Relaxed structures: Al8PAs6Sb

In Al8PAs6Sb, one P atom in 4 was replaced by Si or Sn. All runs used one cell of 64 atoms, in which the atoms and the lattice relaxed.

Al8PAs6Sb (Pmm2), relaxed in HSE06 (VASP):
{"group": "Pmm2", "cell": {"a": 8.076, "b": 8.08, "c": 5.706}, "sites": [["Al", "2e", 0.2606, 0, 0.9842], ["Al", "2f", 0.247, 0.5, 0.0104], ["Al", "2g", 0, 0.2671, 0.5072], ["Al", "2h", 0.5, 0.2537, 0.4977], ["As", "1c", 0.5, 0, 0.2503], ["As", "1d", 0.5, 0.5, 0.2494], ["As", "4i", 0.2523, 0.2563, 0.7501], ["P", "1b", 0, 0.5, 0.2502], ["Sb", "1a", 0, 0, 0.2508]]}

Si substituting for P in Al8PAs6Sb (Pmm2), 1 in 4, relaxed in r2SCAN (our DFT code):
{"group": "Fmm2", "cell": {"a": 16.078, "b": 16.215, "c": 22.988}, "sites": [["Al", "8c", 0, 0.123, 0.9974], ["Al", "8c", 0, 0.1235, 0.7472], ["Al", "8c", 0, 0.1242, 0.2467], ["Al", "8c", 0, 0.1263, 0.4986], ["Al", "8d", 0.1139, 0, 0.369], ["Al", "8d", 0.1165, 0, 0.6227], ["Al", "8d", 0.1168, 0, 0.1229], ["Al", "8d", 0.1171, 0, 0.8725], ["Al", "16e", 0.1228, 0.25, 0.3759], ["Al", "16e", 0.1237, 0.2492, 0.1259], ["Al", "16e", 0.2492, 0.1307, 0.504], ["Al", "16e", 0.2493, 0.1307, 0.7533], ["As", "8b", 0.25, 0.25, 0.1877], ["As", "8b", 0.25, 0.25, 0.4375], ["As", "8c", 0, 0.2482, 0.9383], ["As", "8c", 0, 0.2498, 0.6876], ["As", "16e", 0.1219, 0.1263, 0.8128], ["As", "16e", 0.122, 0.1258, 0.0625], ["As", "16e", 0.1224, 0.1276, 0.5639], ["As", "16e", 0.1224, 0.1275, 0.3115], ["P", "4a", 0, 0, 0.1874], ["P", "4a", 0, 0, 0.6876], ["P", "4a", 0, 0, 0.9378], ["Sb", "8d", 0.2471, 0, 0.4376], ["Sb", "8d", 0.2498, 0, 0.6877], ["Si", "4a", 0, 0, 0.441]]}

Si substituting for P in Al8PAs6Sb (Pmm2), 1 in 4, relaxed in PBEsol (our DFT code):
{"group": "Fmm2", "cell": {"a": 16.121, "b": 16.143, "c": 22.942}, "sites": [["Al", "8c", 0, 0.1227, 0.9972], ["Al", "8c", 0, 0.1235, 0.7471], ["Al", "8c", 0, 0.1238, 0.2472], ["Al", "8c", 0, 0.1252, 0.4981], ["Al", "8d", 0.1148, 0, 0.371], ["Al", "8d", 0.1161, 0, 0.6227], ["Al", "8d", 0.1162, 0, 0.8731], ["Al", "8d", 0.1164, 0, 0.1232], ["Al", "16e", 0.1227, 0.2498, 0.3759], ["Al", "16e", 0.1236, 0.2492, 0.1259], ["Al", "16e", 0.2492, 0.1308, 0.7539], ["Al", "16e", 0.2494, 0.1302, 0.5042], ["As", "8b", 0.25, 0.25, 0.1873], ["As", "8b", 0.25, 0.25, 0.4373], ["As", "8c", 0, 0.2484, 0.9382], ["As", "8c", 0, 0.2499, 0.1876], ["As", "16e", 0.1215, 0.1262, 0.8127], ["As", "16e", 0.1219, 0.1258, 0.0623], ["As", "16e", 0.1221, 0.1276, 0.5635], ["As", "16e", 0.1227, 0.127, 0.3116], ["P", "4a", 0, 0, 0.1877], ["P", "4a", 0, 0, 0.6875], ["P", "4a", 0, 0, 0.9377], ["Sb", "8d", 0.2489, 0, 0.4367], ["Sb", "8d", 0.2497, 0, 0.6873], ["Si", "4a", 0, 0, 0.4396]]}

Si substituting for P in Al8PAs6Sb (Pmm2), 1 in 4, relaxed in HSE06 (VASP):
{"group": "Fmm2", "cell": {"a": 16.061, "b": 16.201, "c": 22.977}, "sites": [["Al", "8c", 0, 0.1228, 0.9973], ["Al", "8c", 0, 0.1234, 0.7472], ["Al", "8c", 0, 0.1241, 0.2465], ["Al", "8c", 0, 0.1265, 0.4987], ["Al", "8d", 0.1135, 0, 0.3687], ["Al", "8d", 0.1163, 0, 0.6228], ["Al", "8d", 0.1167, 0, 0.123], ["Al", "8d", 0.1171, 0, 0.8726], ["Al", "16e", 0.1228, 0.25, 0.3759], ["Al", "16e", 0.1237, 0.2491, 0.1259], ["Al", "16e", 0.2491, 0.1307, 0.504], ["Al", "16e", 0.2492, 0.1307, 0.7533], ["As", "8b", 0.25, 0.25, 0.1877], ["As", "8b", 0.25, 0.25, 0.4376], ["As", "8c", 0, 0.2481, 0.9383], ["As", "8c", 0, 0.2498, 0.6876], ["As", "16e", 0.1218, 0.1263, 0.8129], ["As", "16e", 0.122, 0.1257, 0.0625], ["As", "16e", 0.1223, 0.1276, 0.564], ["As", "16e", 0.1223, 0.1276, 0.3114], ["P", "4a", 0, 0, 0.1874], ["P", "4a", 0, 0, 0.6876], ["P", "4a", 0, 0, 0.9378], ["Sb", "8d", 0.2466, 0, 0.4376], ["Sb", "8d", 0.2498, 0, 0.6876], ["Si", "4a", 0, 0, 0.4413]]}

Sn substituting for P in Al8PAs6Sb (Pmm2), 1 in 4, relaxed in r2SCAN (our DFT code):
{"group": "Fmm2", "cell": {"a": 16.111, "b": 16.262, "c": 23.056}, "sites": [["Al", "8c", 0, 0.1215, 0.9975], ["Al", "8c", 0, 0.1236, 0.7474], ["Al", "8c", 0, 0.1243, 0.2461], ["Al", "8c", 0, 0.1348, 0.5028], ["Al", "8d", 0.1163, 0, 0.6231], ["Al", "8d", 0.1169, 0, 0.8729], ["Al", "8d", 0.1171, 0, 0.123], ["Al", "8d", 0.1206, 0, 0.3639], ["Al", "16e", 0.123, 0.2496, 0.8759], ["Al", "16e", 0.1243, 0.248, 0.1264], ["Al", "16e", 0.2481, 0.1312, 0.7528], ["Al", "16e", 0.2491, 0.1308, 0.504], ["As", "8b", 0.25, 0.25, 0.1878], ["As", "8b", 0.25, 0.25, 0.4376], ["As", "8c", 0, 0.2455, 0.9381], ["As", "8c", 0, 0.2498, 0.6874], ["As", "16e", 0.1217, 0.1261, 0.813], ["As", "16e", 0.1221, 0.1254, 0.0624], ["As", "16e", 0.1233, 0.1294, 0.31], ["As", "16e", 0.1238, 0.1289, 0.5654], ["P", "4a", 0, 0, 0.1872], ["P", "4a", 0, 0, 0.6877], ["P", "4a", 0, 0, 0.9376], ["Sb", "8d", 0.247, 0, 0.4376], ["Sb", "8d", 0.2497, 0, 0.6878], ["Sn", "4a", 0, 0, 0.4421]]}

Sn substituting for P in Al8PAs6Sb (Pmm2), 1 in 4, relaxed in PBEsol (our DFT code):
{"group": "Fmm2", "cell": {"a": 16.079, "b": 16.245, "c": 23.034}, "sites": [["Al", "8c", 0, 0.1211, 0.9973], ["Al", "8c", 0, 0.1235, 0.7473], ["Al", "8c", 0, 0.1241, 0.2459], ["Al", "8c", 0, 0.1351, 0.5029], ["Al", "8d", 0.1161, 0, 0.6231], ["Al", "8d", 0.117, 0, 0.8731], ["Al", "8d", 0.117, 0, 0.123], ["Al", "8d", 0.1198, 0, 0.3637], ["Al", "16e", 0.123, 0.2497, 0.8759], ["Al", "16e", 0.1244, 0.2477, 0.1264], ["Al", "16e", 0.2479, 0.1311, 0.7529], ["Al", "16e", 0.249, 0.1307, 0.5039], ["As", "8b", 0.25, 0.25, 0.1878], ["As", "8b", 0.25, 0.25, 0.4376], ["As", "8c", 0, 0.2454, 0.9382], ["As", "8c", 0, 0.2497, 0.6874], ["As", "16e", 0.1215, 0.126, 0.8131], ["As", "16e", 0.1221, 0.1253, 0.0623], ["As", "16e", 0.1232, 0.1296, 0.3099], ["As", "16e", 0.1238, 0.1289, 0.5655], ["P", "4a", 0, 0, 0.1872], ["P", "4a", 0, 0, 0.6879], ["P", "4a", 0, 0, 0.9377], ["Sb", "8d", 0.2463, 0, 0.4373], ["Sb", "8d", 0.2497, 0, 0.6878], ["Sn", "4a", 0, 0, 0.4426]]}

Sn substituting for P in Al8PAs6Sb (Pmm2), 1 in 4, relaxed in HSE06 (VASP):
{"group": "Fmm2", "cell": {"a": 16.094, "b": 16.249, "c": 23.047}, "sites": [["Al", "8c", 0, 0.1213, 0.9974], ["Al", "8c", 0, 0.1235, 0.7473], ["Al", "8c", 0, 0.1242, 0.2459], ["Al", "8c", 0, 0.135, 0.503], ["Al", "8d", 0.1162, 0, 0.6232], ["Al", "8d", 0.117, 0, 0.8731], ["Al", "8d", 0.1171, 0, 0.123], ["Al", "8d", 0.1203, 0, 0.3635], ["Al", "16e", 0.123, 0.2496, 0.8759], ["Al", "16e", 0.1243, 0.2478, 0.1264], ["Al", "16e", 0.248, 0.1311, 0.7528], ["Al", "16e", 0.249, 0.1308, 0.504], ["As", "8b", 0.25, 0.25, 0.1878], ["As", "8b", 0.25, 0.25, 0.4377], ["As", "8c", 0, 0.2455, 0.9382], ["As", "8c", 0, 0.2498, 0.6874], ["As", "16e", 0.1217, 0.126, 0.813], ["As", "16e", 0.1222, 0.1253, 0.0623], ["As", "16e", 0.1232, 0.1295, 0.3099], ["As", "16e", 0.1238, 0.1289, 0.5655], ["P", "4a", 0, 0, 0.1871], ["P", "4a", 0, 0, 0.6878], ["P", "4a", 0, 0, 0.9376], ["Sb", "8d", 0.2465, 0, 0.4375], ["Sb", "8d", 0.2497, 0, 0.6878], ["Sn", "4a", 0, 0, 0.4425]]}
